Relaxed structures: Cd7HgS6Te2

One point defect at a time was put into Cd7HgS6Te2: S vacancy (site 2 of 6); Cd vacancy (site 4 of 7); Te vacancy (site 2 of 2). The perfect cell has 48 atoms. Its lattice was held, and the atoms relaxed.

Cd7HgS6Te2 (P3m1), relaxed in r2SCAN:
{"group": "P3m1", "cell": {"a": 4.283, "c": 27.934}, "sites": [["Cd", "1b", "1/3", "2/3", 0.0199], ["Cd", "1b", "1/3", "2/3", 0.4937], ["Cd", "1b", "1/3", "2/3", 0.7294], ["Cd", "1c", "2/3", "1/3", 0.1381], ["Cd", "1c", "2/3", "1/3", 0.3758], ["Cd", "1c", "2/3", "1/3", 0.6118], ["Cd", "1c", "2/3", "1/3", 0.8738], ["Hg", "1b", "1/3", "2/3", 0.2566], ["S", "1b", "1/3", "2/3", 0.1639], ["S", "1b", "1/3", "2/3", 0.4024], ["S", "1b", "1/3", "2/3", 0.6387], ["S", "1c", "2/3", "1/3", 0.0462], ["S", "1c", "2/3", "1/3", 0.2842], ["S", "1c", "2/3", "1/3", 0.5205], ["Te", "1b", "1/3", "2/3", 0.9177], ["Te", "1c", "2/3", "1/3", 0.7733]]}

Cd7HgS6Te2 (P3m1), relaxed in PBEsol:
{"group": "P3m1", "cell": {"a": 4.238, "c": 27.717}, "sites": [["Cd", "1b", "1/3", "2/3", 0.2708], ["Cd", "1b", "1/3", "2/3", 0.5063], ["Cd", "1b", "1/3", "2/3", 0.9803], ["Cd", "1c", "2/3", "1/3", 0.1264], ["Cd", "1c", "2/3", "1/3", 0.3882], ["Cd", "1c", "2/3", "1/3", 0.6242], ["Cd", "1c", "2/3", "1/3", 0.8621], ["Hg", "1b", "1/3", "2/3", 0.7433], ["S", "1b", "1/3", "2/3", 0.3611], ["S", "1b", "1/3", "2/3", 0.5976], ["S", "1b", "1/3", "2/3", 0.836], ["S", "1c", "2/3", "1/3", 0.4794], ["S", "1c", "2/3", "1/3", 0.7158], ["S", "1c", "2/3", "1/3", 0.9539], ["Te", "1b", "1/3", "2/3", 0.0821], ["Te", "1c", "2/3", "1/3", 0.2265]]}

Cd7HgS6Te2 (P3m1), relaxed in r2SCAN+D3(BJ)-ATM:
{"group": "P3m1", "cell": {"a": 4.264, "c": 27.819}, "sites": [["Cd", "1b", "1/3", "2/3", 0.2708], ["Cd", "1b", "1/3", "2/3", 0.5063], ["Cd", "1b", "1/3", "2/3", 0.9801], ["Cd", "1c", "2/3", "1/3", 0.1263], ["Cd", "1c", "2/3", "1/3", 0.3882], ["Cd", "1c", "2/3", "1/3", 0.6241], ["Cd", "1c", "2/3", "1/3", 0.8619], ["Hg", "1b", "1/3", "2/3", 0.7433], ["S", "1b", "1/3", "2/3", 0.3614], ["S", "1b", "1/3", "2/3", 0.5977], ["S", "1b", "1/3", "2/3", 0.8361], ["S", "1c", "2/3", "1/3", 0.4796], ["S", "1c", "2/3", "1/3", 0.7158], ["S", "1c", "2/3", "1/3", 0.9538], ["Te", "1b", "1/3", "2/3", 0.0821], ["Te", "1c", "2/3", "1/3", 0.2266]]}

A neutral S vacancy (site 2 of 6) in Cd7HgS6Te2 (P3m1), 48-atom cell, relaxed in r2SCAN:
{"group": "P31m", "cell": {"a": 7.419, "c": 27.934}, "sites": [["Cd", "1a", 0, 0, 0.3043], ["Cd", "1a", 0, 0, 0.5036], ["Cd", "1a", 0, 0, 0.981], ["Cd", "2b", "1/3", "2/3", 0.2657], ["Cd", "2b", "1/3", "2/3", 0.4985], ["Cd", "2b", "1/3", "2/3", 0.9865], ["Cd", "3c", 0, 0.6639, 0.6208], ["Cd", "3c", 0, 0.6654, 0.8638], ["Cd", "3c", 0, 0.6772, 0.133], ["Cd", "3c", 0, 0.6825, 0.3797], ["Hg", "1a", 0, 0, 0.7427], ["Hg", "2b", "1/3", "2/3", 0.7426], ["S", "1a", 0, 0, 0.5946], ["S", "1a", 0, 0, 0.8363], ["S", "2b", "1/3", "2/3", 0.3581], ["S", "2b", "1/3", "2/3", 0.5911], ["S", "2b", "1/3", "2/3", 0.8358], ["S", "3c", 0, 0.6636, 0.9563], ["S", "3c", 0, 0.6663, 0.713], ["S", "3c", 0, 0.6729, 0.4717], ["Te", "1a", 0, 0, 0.0832], ["Te", "2b", "1/3", "2/3", 0.0901], ["Te", "3c", 0, 0.7006, 0.2346]]}

A neutral S vacancy (site 2 of 6) in Cd7HgS6Te2 (P3m1), 48-atom cell, relaxed in PBEsol:
{"group": "P31m", "cell": {"a": 7.34, "c": 27.717}, "sites": [["Cd", "1a", 0, 0, 0.3062], ["Cd", "1a", 0, 0, 0.5033], ["Cd", "1a", 0, 0, 0.9807], ["Cd", "2b", "1/3", "2/3", 0.2649], ["Cd", "2b", "1/3", "2/3", 0.4985], ["Cd", "2b", "1/3", "2/3", 0.9871], ["Cd", "3c", 0, 0.3179, 0.3794], ["Cd", "3c", 0, 0.3211, 0.1335], ["Cd", "3c", 0, 0.3349, 0.864], ["Cd", "3c", 0, 0.336, 0.6208], ["Hg", "1a", 0, 0, 0.7428], ["Hg", "2b", "1/3", "2/3", 0.7425], ["S", "1a", 0, 0, 0.5942], ["S", "1a", 0, 0, 0.8363], ["S", "2b", "1/3", "2/3", 0.3571], ["S", "2b", "1/3", "2/3", 0.5909], ["S", "2b", "1/3", "2/3", 0.8356], ["S", "3c", 0, 0.3274, 0.4713], ["S", "3c", 0, 0.3336, 0.713], ["S", "3c", 0, 0.3369, 0.9566], ["Te", "1a", 0, 0, 0.0827], ["Te", "2b", "1/3", "2/3", 0.0906], ["Te", "3c", 0, 0.2949, 0.2349]]}

A neutral S vacancy (site 2 of 6) in Cd7HgS6Te2 (P3m1), 48-atom cell, relaxed in r2SCAN+D3(BJ)-ATM:
{"group": "P31m", "cell": {"a": 7.386, "c": 27.819}, "sites": [["Cd", "1a", 0, 0, 0.3043], ["Cd", "1a", 0, 0, 0.5038], ["Cd", "1a", 0, 0, 0.9807], ["Cd", "2b", "1/3", "2/3", 0.2662], ["Cd", "2b", "1/3", "2/3", 0.4979], ["Cd", "2b", "1/3", "2/3", 0.9869], ["Cd", "3c", 0, 0.3133, 0.3792], ["Cd", "3c", 0, 0.3219, 0.1333], ["Cd", "3c", 0, 0.3347, 0.8638], ["Cd", "3c", 0, 0.3367, 0.6206], ["Hg", "1a", 0, 0, 0.7427], ["Hg", "2b", "1/3", "2/3", 0.7426], ["S", "1a", 0, 0, 0.5948], ["S", "1a", 0, 0, 0.8363], ["S", "2b", "1/3", "2/3", 0.3586], ["S", "2b", "1/3", "2/3", 0.5907], ["S", "2b", "1/3", "2/3", 0.8357], ["S", "3c", 0, 0.3265, 0.4714], ["S", "3c", 0, 0.3337, 0.7129], ["S", "3c", 0, 0.3368, 0.9564], ["Te", "1a", 0, 0, 0.0829], ["Te", "2b", "1/3", "2/3", 0.0904], ["Te", "3c", 0, 0.2991, 0.2349]]}

A neutral Cd vacancy (site 4 of 7) in Cd7HgS6Te2 (P3m1), 48-atom cell, relaxed in r2SCAN:
{"group": "P31m", "cell": {"a": 7.419, "c": 27.934}, "sites": [["Cd", "1a", 0, 0, 0.5033], ["Cd", "1a", 0, 0, 0.9797], ["Cd", "2b", "1/3", "2/3", 0.2689], ["Cd", "2b", "1/3", "2/3", 0.5037], ["Cd", "2b", "1/3", "2/3", 0.9822], ["Cd", "3c", 0, 0.6657, 0.8622], ["Cd", "3c", 0, 0.667, 0.6222], ["Cd", "3c", 0, 0.6703, 0.1327], ["Cd", "3c", 0, 0.6803, 0.385], ["Hg", "1a", 0, 0, 0.7429], ["Hg", "2b", "1/3", "2/3", 0.7423], ["S", "1a", 0, 0, 0.3547], ["S", "1a", 0, 0, 0.5962], ["S", "1a", 0, 0, 0.8369], ["S", "2b", "1/3", "2/3", 0.3593], ["S", "2b", "1/3", "2/3", 0.5965], ["S", "2b", "1/3", "2/3", 0.8363], ["S", "3c", 0, 0.6651, 0.9551], ["S", "3c", 0, 0.6661, 0.4777], ["S", "3c", 0, 0.667, 0.7152], ["Te", "1a", 0, 0, 0.0827], ["Te", "2b", "1/3", "2/3", 0.0861], ["Te", "3c", 0, 0.7138, 0.2313]]}

A neutral Cd vacancy (site 4 of 7) in Cd7HgS6Te2 (P3m1), 48-atom cell, relaxed in PBEsol:
{"group": "P31m", "cell": {"a": 7.34, "c": 27.717}, "sites": [["Cd", "1a", 0, 0, 0.5032], ["Cd", "1a", 0, 0, 0.9802], ["Cd", "2b", "1/3", "2/3", 0.268], ["Cd", "2b", "1/3", "2/3", 0.5031], ["Cd", "2b", "1/3", "2/3", 0.9835], ["Cd", "3c", 0, 0.3189, 0.3841], ["Cd", "3c", 0, 0.3283, 0.1338], ["Cd", "3c", 0, 0.3333, 0.6221], ["Cd", "3c", 0, 0.3344, 0.8629], ["Hg", "1a", 0, 0, 0.7431], ["Hg", "2b", "1/3", "2/3", 0.7425], ["S", "1a", 0, 0, 0.3519], ["S", "1a", 0, 0, 0.5959], ["S", "1a", 0, 0, 0.837], ["S", "2b", "1/3", "2/3", 0.3586], ["S", "2b", "1/3", "2/3", 0.5958], ["S", "2b", "1/3", "2/3", 0.8363], ["S", "3c", 0, 0.333, 0.715], ["S", "3c", 0, 0.3333, 0.4767], ["S", "3c", 0, 0.3353, 0.9557], ["Te", "1a", 0, 0, 0.0829], ["Te", "2b", "1/3", "2/3", 0.0871], ["Te", "3c", 0, 0.2794, 0.2321]]}

A neutral Cd vacancy (site 4 of 7) in Cd7HgS6Te2 (P3m1), 48-atom cell, relaxed in r2SCAN+D3(BJ)-ATM:
{"group": "P31m", "cell": {"a": 7.386, "c": 27.819}, "sites": [["Cd", "1a", 0, 0, 0.5033], ["Cd", "1a", 0, 0, 0.9797], ["Cd", "2b", "1/3", "2/3", 0.2688], ["Cd", "2b", "1/3", "2/3", 0.5033], ["Cd", "2b", "1/3", "2/3", 0.9826], ["Cd", "3c", 0, 0.319, 0.3846], ["Cd", "3c", 0, 0.3293, 0.1332], ["Cd", "3c", 0, 0.3332, 0.6221], ["Cd", "3c", 0, 0.3344, 0.8623], ["Hg", "1a", 0, 0, 0.743], ["Hg", "2b", "1/3", "2/3", 0.7423], ["S", "1a", 0, 0, 0.3533], ["S", "1a", 0, 0, 0.5962], ["S", "1a", 0, 0, 0.837], ["S", "2b", "1/3", "2/3", 0.3593], ["S", "2b", "1/3", "2/3", 0.5963], ["S", "2b", "1/3", "2/3", 0.8363], ["S", "3c", 0, 0.333, 0.7152], ["S", "3c", 0, 0.3336, 0.4774], ["S", "3c", 0, 0.3351, 0.9553], ["Te", "1a", 0, 0, 0.0826], ["Te", "2b", "1/3", "2/3", 0.0864], ["Te", "3c", 0, 0.2843, 0.2318]]}

A neutral Te vacancy (site 2 of 2) in Cd7HgS6Te2 (P3m1), 48-atom cell, relaxed in r2SCAN:
{"group": "P31m", "cell": {"a": 7.419, "c": 27.934}, "sites": [["Cd", "1a", 0, 0, 0.2712], ["Cd", "1a", 0, 0, 0.5044], ["Cd", "1a", 0, 0, 0.9625], ["Cd", "2b", "1/3", "2/3", 0.2653], ["Cd", "2b", "1/3", "2/3", 0.5058], ["Cd", "2b", "1/3", "2/3", 0.9913], ["Cd", "3c", 0, 0.6593, 0.865], ["Cd", "3c", 0, 0.6632, 0.386], ["Cd", "3c", 0, 0.6681, 0.6245], ["Cd", "3c", 0, 0.7606, 0.1193], ["Hg", "1a", 0, 0, 0.7469], ["Hg", "2b", "1/3", "2/3", 0.7435], ["S", "1a", 0, 0, 0.3619], ["S", "1a", 0, 0, 0.597], ["S", "1a", 0, 0, 0.8419], ["S", "2b", "1/3", "2/3", 0.3576], ["S", "2b", "1/3", "2/3", 0.5982], ["S", "2b", "1/3", "2/3", 0.8375], ["S", "3c", 0, 0.6614, 0.9579], ["S", "3c", 0, 0.6653, 0.4784], ["S", "3c", 0, 0.6687, 0.7173], ["Te", "2b", "1/3", "2/3", 0.0916], ["Te", "3c", 0, 0.6737, 0.2224]]}

A neutral Te vacancy (site 2 of 2) in Cd7HgS6Te2 (P3m1), 48-atom cell, relaxed in PBEsol:
{"group": "P31m", "cell": {"a": 7.34, "c": 27.717}, "sites": [["Cd", "1a", 0, 0, 0.2712], ["Cd", "1a", 0, 0, 0.5043], ["Cd", "1a", 0, 0, 0.9635], ["Cd", "2b", "1/3", "2/3", 0.265], ["Cd", "2b", "1/3", "2/3", 0.5058], ["Cd", "2b", "1/3", "2/3", 0.9919], ["Cd", "3c", 0, 0.2383, 0.1192], ["Cd", "3c", 0, 0.332, 0.6247], ["Cd", "3c", 0, 0.337, 0.3857], ["Cd", "3c", 0, 0.3402, 0.8656], ["Hg", "1a", 0, 0, 0.747], ["Hg", "2b", "1/3", "2/3", 0.7439], ["S", "1a", 0, 0, 0.3615], ["S", "1a", 0, 0, 0.5968], ["S", "1a", 0, 0, 0.8416], ["S", "2b", "1/3", "2/3", 0.3569], ["S", "2b", "1/3", "2/3", 0.598], ["S", "2b", "1/3", "2/3", 0.8376], ["S", "3c", 0, 0.3314, 0.7173], ["S", "3c", 0, 0.3347, 0.478], ["S", "3c", 0, 0.3392, 0.9583], ["Te", "2b", "1/3", "2/3", 0.0923], ["Te", "3c", 0, 0.3258, 0.2217]]}

A neutral Te vacancy (site 2 of 2) in Cd7HgS6Te2 (P3m1), 48-atom cell, relaxed in r2SCAN+D3(BJ)-ATM:
{"group": "P31m", "cell": {"a": 7.386, "c": 27.819}, "sites": [["Cd", "1a", 0, 0, 0.2711], ["Cd", "1a", 0, 0, 0.5042], ["Cd", "1a", 0, 0, 0.9642], ["Cd", "2b", "1/3", "2/3", 0.2648], ["Cd", "2b", "1/3", "2/3", 0.5058], ["Cd", "2b", "1/3", "2/3", 0.9916], ["Cd", "3c", 0, 0.2384, 0.1186], ["Cd", "3c", 0, 0.3318, 0.6246], ["Cd", "3c", 0, 0.3371, 0.3857], ["Cd", "3c", 0, 0.3403, 0.8654], ["Hg", "1a", 0, 0, 0.7472], ["Hg", "2b", "1/3", "2/3", 0.7437], ["S", "1a", 0, 0, 0.3618], ["S", "1a", 0, 0, 0.5969], ["S", "1a", 0, 0, 0.8421], ["S", "2b", "1/3", "2/3", 0.3571], ["S", "2b", "1/3", "2/3", 0.5982], ["S", "2b", "1/3", "2/3", 0.8379], ["S", "3c", 0, 0.3312, 0.7174], ["S", "3c", 0, 0.3348, 0.4782], ["S", "3c", 0, 0.3386, 0.9584], ["Te", "2b", "1/3", "2/3", 0.0919], ["Te", "3c", 0, 0.326, 0.2217]]}
